Computed properties of BaTiSe2H2 (Pmm2)

The starting structure is that of YSeH (P-6m2), with Y replaced by equal parts of Ba and Ti in one ordered arrangement.

We optimised the atoms and lattice with plane-wave PBE in GPAW, keeping the symmetry. We then ran the hybrid HSE06 (VASP) and GLLB-SC (GPAW) on the result. For comparison we relaxed it with the machine-learned potential PET-OMat-S.

Computing times, on virtual CPUs of a shared server
Method | k-points | One run
PBE (GPAW) | 7×6×4 | 80 s on 2 CPUs
GLLB-SC (GPAW) | 7×6×4 | 74 s on 2 CPUs
HSE06 (VASP) | 4×4×2 | not given
PET-OMat-S | n/a | under 1 s on 1 CPU
One run is the wall time to compute the 6-atom cell from scratch, at fixed geometry with those k-points, plus any analysis of its bands, orbitals and charges, which differs between methods.

Property | Method and value
Band gap (eV) | PBE gives 0.66, HSE06 gives 1.19, GLLB-SC gives 1.17
Formation energy (eV/atom) | PBE gives −0.849, PET-OMat-S gives −0.840
Volume per atom (Å³) | PBE gives 17.19, PET-OMat-S gives 17.35
Bulk modulus (GPa) | PET-OMat-S gives 65
Harmonic-mean electron mass (m_e) | PBE gives 0.675, GLLB-SC gives 0.726
Harmonic-mean hole mass (m_e) | PBE gives 0.37, GLLB-SC gives 0.42

In PBE the gap is direct; the valence edge is mainly Ti d and Se p; the conduction edge is mainly Ti d.

At 0 K, PET-OMat-S finds no imaginary vibration in a supercell of 24 atoms.

data_BaTiSe2H2
_symmetry_space_group_name_H-M 'Pmm2'
_symmetry_Int_Tables_number 25
_cell_length_a 3.7
_cell_length_b 3.881
_cell_length_c 7.183
_cell_angle_alpha 90
_cell_angle_beta 90
_cell_angle_gamma 90
loop_
_atom_site_label
_atom_site_fract_x
_atom_site_fract_y
_atom_site_fract_z
H1 0 0 0.7575
H2 0.5 0 0.1144
Ti1 0 0 0.0054
Se1 0.5 0.5 0.8593
Se2 0 0.5 0.2619
Ba1 0.5 0 0.5015